Relaxed structures: Al7P6As

One point defect at a time was put into Al7P6As: Al vacancy (site 2 of 7); Al vacancy (site 6 of 7); Al vacancy (site 7 of 7). The perfect cell has 56 atoms. Its lattice was held, and the atoms relaxed.

A neutral Al vacancy (site 2 of 7) in Al7P6As (R3m), 56-atom cell, spin-polarized, relaxed in r2SCAN:
{"group": "R3m", "cell": {"a": 7.784, "c": 66.819}, "sites": [["Al", "3a", 0, 0, 0.0015], ["Al", "3a", 0, 0, 0.1429], ["Al", "3a", 0, 0, 0.4289], ["Al", "3a", 0, 0, 0.5709], ["Al", "3a", 0, 0, 0.7146], ["Al", "3a", 0, 0, 0.8561], ["Al", "9b", 0.0006, 0.5003, 0.429], ["Al", "9b", 0.0007, 0.5003, 0.1428], ["Al", "9b", 0.0028, 0.5014, 0.5707], ["Al", "9b", 0.0043, 0.5021, 0.2857], ["Al", "9b", 0.0164, 0.5082, 0.0011], ["Al", "9b", 0.1667, 0.3334, 0.1902], ["Al", "9b", 0.1669, 0.3338, 0.0486], ["As", "3a", 0, 0, 0.3168], ["As", "9b", 0.0029, 0.5014, 0.3221], ["P", "3a", 0, 0, 0.0369], ["P", "3a", 0, 0, 0.1785], ["P", "3a", 0, 0, 0.4644], ["P", "3a", 0, 0, 0.6065], ["P", "3a", 0, 0, 0.7503], ["P", "3a", 0, 0, 0.8913], ["P", "9b", 0.0001, 0.5, 0.8925], ["P", "9b", 0.0001, 0.5001, 0.7507], ["P", "9b", 0.0002, 0.5001, 0.4645], ["P", "9b", 0.0013, 0.5007, 0.1783], ["P", "9b", 0.002, 0.501, 0.0366], ["P", "9b", 0.024, 0.512, 0.606]]}

A neutral Al vacancy (site 2 of 7) in Al7P6As (R3m), 56-atom cell, spin-polarized, relaxed in PBEsol:
{"group": "R3m", "cell": {"a": 7.777, "c": 66.676}, "sites": [["Al", "3a", 0, 0, 0.0014], ["Al", "3a", 0, 0, 0.1428], ["Al", "3a", 0, 0, 0.429], ["Al", "3a", 0, 0, 0.571], ["Al", "3a", 0, 0, 0.714], ["Al", "3a", 0, 0, 0.8568], ["Al", "9b", 0.0001, 0.5001, 0.143], ["Al", "9b", 0.0003, 0.5001, 0.857], ["Al", "9b", 0.0004, 0.5002, 0.5713], ["Al", "9b", 0.0012, 0.5006, 0.4288], ["Al", "9b", 0.0018, 0.5009, 0.2853], ["Al", "9b", 0.0175, 0.5087, 0.0006], ["Al", "9b", 0.167, 0.334, 0.0484], ["As", "3a", 0, 0, 0.3151], ["As", "9b", 0.0027, 0.5013, 0.3218], ["P", "3a", 0, 0, 0.0369], ["P", "3a", 0, 0, 0.1785], ["P", "3a", 0, 0, 0.4646], ["P", "3a", 0, 0, 0.6066], ["P", "3a", 0, 0, 0.7499], ["P", "3a", 0, 0, 0.8923], ["P", "9b", 0.0005, 0.5003, 0.8927], ["P", "9b", 0.0005, 0.5003, 0.1785], ["P", "9b", 0.0006, 0.5003, 0.4645], ["P", "9b", 0.0034, 0.5017, 0.0362], ["P", "9b", 0.007, 0.5035, 0.6068], ["P", "9b", 0.1668, 0.3336, 0.084]]}

A neutral Al vacancy (site 6 of 7) in Al7P6As (R3m), 56-atom cell, spin-polarized, relaxed in r2SCAN:
{"group": "R3m", "cell": {"a": 7.784, "c": 66.819}, "sites": [["Al", "3a", 0, 0, 0.0706], ["Al", "3a", 0, 0, 0.215], ["Al", "3a", 0, 0, 0.3567], ["Al", "3a", 0, 0, 0.5008], ["Al", "3a", 0, 0, 0.6429], ["Al", "3a", 0, 0, 0.7846], ["Al", "9b", 0.0002, 0.5001, 0.3567], ["Al", "9b", 0.0004, 0.5002, 0.7845], ["Al", "9b", 0.0007, 0.5004, 0.2152], ["Al", "9b", 0.0024, 0.5012, 0.9293], ["Al", "9b", 0.1667, 0.3333, 0.8345], ["Al", "9b", 0.1667, 0.3335, 0.404], ["Al", "9b", 0.1674, 0.3348, 0.9761], ["As", "3a", 0, 0, 0.8213], ["As", "9b", 0.0009, 0.5004, 0.8211], ["P", "3a", 0, 0, 0.1061], ["P", "3a", 0, 0, 0.2506], ["P", "3a", 0, 0, 0.3923], ["P", "3a", 0, 0, 0.5361], ["P", "3a", 0, 0, 0.6784], ["P", "3a", 0, 0, 0.9657], ["P", "9b", 0, 0.5, 0.3923], ["P", "9b", 0.0001, 0.5001, 0.5367], ["P", "9b", 0.0005, 0.5002, 0.6784], ["P", "9b", 0.0096, 0.5048, 0.2505], ["P", "9b", 0.1667, 0.3333, 0.4395], ["P", "9b", 0.1667, 0.3334, 0.298]]}

A neutral Al vacancy (site 6 of 7) in Al7P6As (R3m), 56-atom cell, spin-polarized, relaxed in PBEsol:
{"group": "R3m", "cell": {"a": 7.777, "c": 66.676}, "sites": [["Al", "3a", 0, 0, 0.0705], ["Al", "3a", 0, 0, 0.2153], ["Al", "3a", 0, 0, 0.3561], ["Al", "3a", 0, 0, 0.5013], ["Al", "3a", 0, 0, 0.6428], ["Al", "3a", 0, 0, 0.7844], ["Al", "9b", 0.0001, 0.5001, 0.7844], ["Al", "9b", 0.0002, 0.5001, 0.5015], ["Al", "9b", 0.0004, 0.5002, 0.0704], ["Al", "9b", 0.0016, 0.5008, 0.9295], ["Al", "9b", 0.0044, 0.5022, 0.6423], ["Al", "9b", 0.1667, 0.3334, 0.549], ["Al", "9b", 0.1668, 0.3335, 0.6899], ["As", "3a", 0, 0, 0.8212], ["As", "9b", 0.0006, 0.5003, 0.8212], ["P", "3a", 0, 0, 0.1061], ["P", "3a", 0, 0, 0.2508], ["P", "3a", 0, 0, 0.3919], ["P", "3a", 0, 0, 0.5367], ["P", "3a", 0, 0, 0.6784], ["P", "3a", 0, 0, 0.9631], ["P", "9b", 0.0003, 0.5001, 0.1061], ["P", "9b", 0.0004, 0.5002, 0.537], ["P", "9b", 0.0005, 0.5002, 0.9648], ["P", "9b", 0.0017, 0.5008, 0.6781], ["P", "9b", 0.0036, 0.5018, 0.2511], ["P", "9b", 0.1668, 0.3335, 0.7255]]}

A neutral Al vacancy (site 7 of 7) in Al7P6As (R3m), 56-atom cell, spin-polarized, relaxed in r2SCAN:
{"group": "R3m", "cell": {"a": 7.784, "c": 66.819}, "sites": [["Al", "3a", 0, 0, 0.0013], ["Al", "3a", 0, 0, 0.1427], ["Al", "3a", 0, 0, 0.2843], ["Al", "3a", 0, 0, 0.4289], ["Al", "3a", 0, 0, 0.5706], ["Al", "3a", 0, 0, 0.8567], ["Al", "9b", 0.0001, 0.5001, 0.1428], ["Al", "9b", 0.0003, 0.5001, 0.5706], ["Al", "9b", 0.0015, 0.5008, 0.7152], ["Al", "9b", 0.1667, 0.3333, 0.6179], ["Al", "9b", 0.1667, 0.3334, 0.19], ["Al", "9b", 0.1668, 0.3337, 0.335], ["Al", "9b", 0.1674, 0.3348, 0.7621], ["As", "3a", 0, 0, 0.321], ["As", "9b", 0.0001, 0.5, 0.3213], ["P", "3a", 0, 0, 0.0367], ["P", "3a", 0, 0, 0.1783], ["P", "3a", 0, 0, 0.4644], ["P", "3a", 0, 0, 0.6062], ["P", "3a", 0, 0, 0.7517], ["P", "3a", 0, 0, 0.8922], ["P", "9b", 0, 0.5, 0.8922], ["P", "9b", 0.0005, 0.5002, 0.6061], ["P", "9b", 0.0005, 0.5002, 0.4644], ["P", "9b", 0.0067, 0.5034, 0.0367], ["P", "9b", 0.1667, 0.3333, 0.5116], ["P", "9b", 0.1667, 0.3334, 0.084]]}

A neutral Al vacancy (site 7 of 7) in Al7P6As (R3m), 56-atom cell, spin-polarized, relaxed in PBEsol:
{"group": "R3m", "cell": {"a": 7.777, "c": 66.676}, "sites": [["Al", "3a", 0, 0, 0.0016], ["Al", "3a", 0, 0, 0.1422], ["Al", "3a", 0, 0, 0.2846], ["Al", "3a", 0, 0, 0.4289], ["Al", "3a", 0, 0, 0.5705], ["Al", "3a", 0, 0, 0.8567], ["Al", "9b", 0.0002, 0.5001, 0.2846], ["Al", "9b", 0.0004, 0.5002, 0.8565], ["Al", "9b", 0.0009, 0.5005, 0.7155], ["Al", "9b", 0.0044, 0.5022, 0.4283], ["Al", "9b", 0.1667, 0.3334, 0.9039], ["Al", "9b", 0.1668, 0.3336, 0.476], ["Al", "9b", 0.1674, 0.3348, 0.3355], ["As", "3a", 0, 0, 0.3215], ["As", "9b", 0.0003, 0.5001, 0.3214], ["P", "3a", 0, 0, 0.037], ["P", "3a", 0, 0, 0.1779], ["P", "3a", 0, 0, 0.4645], ["P", "3a", 0, 0, 0.6061], ["P", "3a", 0, 0, 0.7492], ["P", "3a", 0, 0, 0.8922], ["P", "9b", 0.0001, 0.5, 0.6062], ["P", "9b", 0.0003, 0.5002, 0.8922], ["P", "9b", 0.0004, 0.5002, 0.7509], ["P", "9b", 0.0013, 0.5007, 0.0373], ["P", "9b", 0.0017, 0.5009, 0.4641], ["P", "9b", 0.1668, 0.3336, 0.5116]]}
